Tetragonal WTl2OF5 from first principles

The starting structure is a calculated one from the Alexandria database (agm005167564).

We optimised the atoms and lattice with plane-wave r2SCAN in VASP, keeping the symmetry. For comparison we relaxed it with PBEsol (VASP) and the machine-learned potential PET-OMat-S.

Computing times, on virtual CPUs of a shared Intel Xeon server
Method | k-points | One run
r2SCAN (VASP) | 7×7×7 | not given
r2SCAN (GPAW) | 7×7×7 | 5.2 min on 8 CPUs
PBEsol (VASP) | 7×7×7 | not given
PET-OMat-S | n/a | under 1 s on 1 CPU
One run is the wall time to compute the 9-atom cell from scratch, at fixed geometry with those k-points, plus any analysis of its bands, orbitals and charges, which differs between methods.

A machine-learned potential finds that this structure, once disturbed, distorts and gains at least 15 meV per atom. The density of states is a broadened average over interpolated bands, and can be 20% or more from the value at the Fermi level itself. A review of the runs doubts the density of states, as the average over energy may be far from the value at the Fermi level itself, and can even change the other way.

{"space_group": "I4mm (No. 107)", "abc_angstrom": [6.042, 6.042, 8.982], "angles": [90, 90, 90], "sites": [["O", "2a", 0, 0, 0.4353], ["F", "2a", 0, 0, 0.0148], ["F", "8c", 0.2285, 0.2285, 0.212], ["W", "2a", 0, 0, 0.2415], ["Tl", "4b", 0, 0.5, 0.4922]]}

Formation energy (eV/atom): r2SCAN gives −2.303, PBEsol gives −2.101
Volume per atom (Å³): r2SCAN gives 18.21, PBEsol gives 18.09, PET-OMat-S gives 20.70
Density of states at E_F (states/eV per atom): r2SCAN gives 0.61, PBEsol gives 0.61

It has no band gap in r2SCAN, and the states at the Fermi level are mainly W d. The hybrid HSE06 in the program VASP has no result, as it failed a test of convergence.

At 0 K, PET-OMat-S finds it unstable, with imaginary vibration at the zone centre (down to 38i cm⁻¹).